Relaxed structures: TiNbCuAl5

Biaxial strain was applied to TiNbCuAl5 in the (001) plane. Positive strain is tensile. Indices refer to the conventional cell of the ordered crystal (P4/mmm). The atoms and the rest of the lattice relaxed, so that the only stress is the imposed one.

TiNbCuAl5 (P4/mmm), -2% biaxial strain in the (001) plane, relaxed in r2SCAN (VASP):
{"group": "P4/mmm", "cell": {"a": 3.722, "c": 8.657}, "sites": [["Al", "1a", 0, 0, 0], ["Al", "4i", 0, 0.5, 0.256], ["Cu", "1d", 0.5, 0.5, 0.5], ["Nb", "1c", 0.5, 0.5, 0], ["Ti", "1b", 0, 0, 0.5]]}

TiNbCuAl5 (P4/mmm), -2% biaxial strain in the (001) plane, relaxed in PBEsol (VASP):
{"group": "P4/mmm", "cell": {"a": 3.717, "c": 8.63}, "sites": [["Al", "1a", 0, 0, 0], ["Al", "4i", 0, 0.5, 0.2571], ["Cu", "1d", 0.5, 0.5, 0.5], ["Nb", "1c", 0.5, 0.5, 0], ["Ti", "1b", 0, 0, 0.5]]}

TiNbCuAl5 (P4/mmm), -1% biaxial strain in the (001) plane, relaxed in r2SCAN (VASP):
{"group": "P4/mmm", "cell": {"a": 3.76, "c": 8.612}, "sites": [["Al", "1a", 0, 0, 0], ["Al", "4i", 0, 0.5, 0.2564], ["Cu", "1d", 0.5, 0.5, 0.5], ["Nb", "1c", 0.5, 0.5, 0], ["Ti", "1b", 0, 0, 0.5]]}

TiNbCuAl5 (P4/mmm), -1% biaxial strain in the (001) plane, relaxed in PBEsol (VASP):
{"group": "P4/mmm", "cell": {"a": 3.755, "c": 8.58}, "sites": [["Al", "1a", 0, 0, 0], ["Al", "4i", 0, 0.5, 0.2577], ["Cu", "1d", 0.5, 0.5, 0.5], ["Nb", "1c", 0.5, 0.5, 0], ["Ti", "1b", 0, 0, 0.5]]}

TiNbCuAl5 (P4/mmm), +1% biaxial strain in the (001) plane, relaxed in r2SCAN (VASP):
{"group": "P4/mmm", "cell": {"a": 3.836, "c": 8.51}, "sites": [["Al", "1a", 0, 0, 0], ["Al", "4i", 0, 0.5, 0.2577], ["Cu", "1d", 0.5, 0.5, 0.5], ["Nb", "1c", 0.5, 0.5, 0], ["Ti", "1b", 0, 0, 0.5]]}

TiNbCuAl5 (P4/mmm), +1% biaxial strain in the (001) plane, relaxed in PBEsol (VASP):
{"group": "P4/mmm", "cell": {"a": 3.831, "c": 8.477}, "sites": [["Al", "1a", 0, 0, 0], ["Al", "4i", 0, 0.5, 0.259], ["Cu", "1d", 0.5, 0.5, 0.5], ["Nb", "1c", 0.5, 0.5, 0], ["Ti", "1b", 0, 0, 0.5]]}

TiNbCuAl5 (P4/mmm), +2% biaxial strain in the (001) plane, relaxed in r2SCAN (VASP):
{"group": "P4/mmm", "cell": {"a": 3.874, "c": 8.46}, "sites": [["Al", "1a", 0, 0, 0], ["Al", "4i", 0, 0.5, 0.2583], ["Cu", "1d", 0.5, 0.5, 0.5], ["Nb", "1c", 0.5, 0.5, 0], ["Ti", "1b", 0, 0, 0.5]]}

TiNbCuAl5 (P4/mmm), +2% biaxial strain in the (001) plane, relaxed in PBEsol (VASP):
{"group": "P4/mmm", "cell": {"a": 3.869, "c": 8.425}, "sites": [["Al", "1a", 0, 0, 0], ["Al", "4i", 0, 0.5, 0.2596], ["Cu", "1d", 0.5, 0.5, 0.5], ["Nb", "1c", 0.5, 0.5, 0], ["Ti", "1b", 0, 0, 0.5]]}

TiNbCuAl5 (P4/mmm), +2% biaxial strain in the (001) plane, other dimensions held, relaxed in r2SCAN (VASP):
{"group": "P4/mmm", "cell": {"a": 3.874, "c": 8.563}, "sites": [["Al", "1a", 0, 0, 0], ["Al", "4i", 0, 0.5, 0.2578], ["Cu", "1d", 0.5, 0.5, 0.5], ["Nb", "1c", 0.5, 0.5, 0], ["Ti", "1b", 0, 0, 0.5]]}

TiNbCuAl5 (P4/mmm), +2% biaxial strain in the (001) plane, other dimensions held, relaxed in PBEsol (VASP):
{"group": "P4/mmm", "cell": {"a": 3.869, "c": 8.529}, "sites": [["Al", "1a", 0, 0, 0], ["Al", "4i", 0, 0.5, 0.2591], ["Cu", "1d", 0.5, 0.5, 0.5], ["Nb", "1c", 0.5, 0.5, 0], ["Ti", "1b", 0, 0, 0.5]]}
